Relaxed structures: KCl

In KCl, every Cl atom was replaced by F, Br or I. Each began in the structure of KCl, and the atoms and the lattice relaxed within its symmetry.

KCl (Fm-3m), relaxed in optB88-vdW (SIESTA):
{"group": "Fm-3m", "cell": {"a": 6.247}, "sites": [["Cl", "4b", 0, 0, 0.5], ["K", "4a", 0, 0, 0]]}

KF (Fm-3m), relaxed in WC (Quantum ESPRESSO):
{"group": "Fm-3m", "cell": {"a": 5.314}, "sites": [["F", "4b", 0, 0, 0.5], ["K", "4a", 0, 0, 0]]}

KF (Fm-3m), relaxed in SCAN (GPAW):
{"group": "Fm-3m", "cell": {"a": 5.279}, "sites": [["F", "4b", 0, 0, 0.5], ["K", "4a", 0, 0, 0]]}

KF (Fm-3m), relaxed in optB88-vdW (SIESTA):
{"group": "Fm-3m", "cell": {"a": 5.298}, "sites": [["F", "4b", 0, 0, 0.5], ["K", "4a", 0, 0, 0]]}

KBr (Fm-3m), relaxed in optB88-vdW (SIESTA):
{"group": "Fm-3m", "cell": {"a": 6.548}, "sites": [["Br", "4b", 0, 0, 0.5], ["K", "4a", 0, 0, 0]]}

KI (Fm-3m), relaxed in WC (Quantum ESPRESSO):
{"group": "Fm-3m", "cell": {"a": 7.039}, "sites": [["I", "4b", 0, 0, 0.5], ["K", "4a", 0, 0, 0]]}

KI (Fm-3m), relaxed in optB88-vdW (SIESTA):
{"group": "Fm-3m", "cell": {"a": 6.979}, "sites": [["I", "4b", 0, 0, 0.5], ["K", "4a", 0, 0, 0]]}

KBr (Fm-3m), held on the lattice of KCl, relaxed in r2SCAN (VASP):
{"group": "Fm-3m", "cell": {"a": 6.29}, "sites": [["Br", "4b", 0, 0, 0.5], ["K", "4a", 0, 0, 0]]}

KBr (Fm-3m), held on the lattice of KCl, relaxed in WC (Quantum ESPRESSO):
{"group": "Fm-3m", "cell": {"a": 6.266}, "sites": [["Br", "4b", 0, 0, 0.5], ["K", "4a", 0, 0, 0]]}

KBr (Fm-3m), held on the lattice of KCl, relaxed in SCAN (GPAW):
{"group": "Fm-3m", "cell": {"a": 6.256}, "sites": [["Br", "4b", 0, 0, 0.5], ["K", "4a", 0, 0, 0]]}

KBr (Fm-3m), held on the lattice of KCl, relaxed in optB88-vdW (SIESTA):
{"group": "Fm-3m", "cell": {"a": 6.248}, "sites": [["Br", "4b", 0, 0, 0.5], ["K", "4a", 0, 0, 0]]}
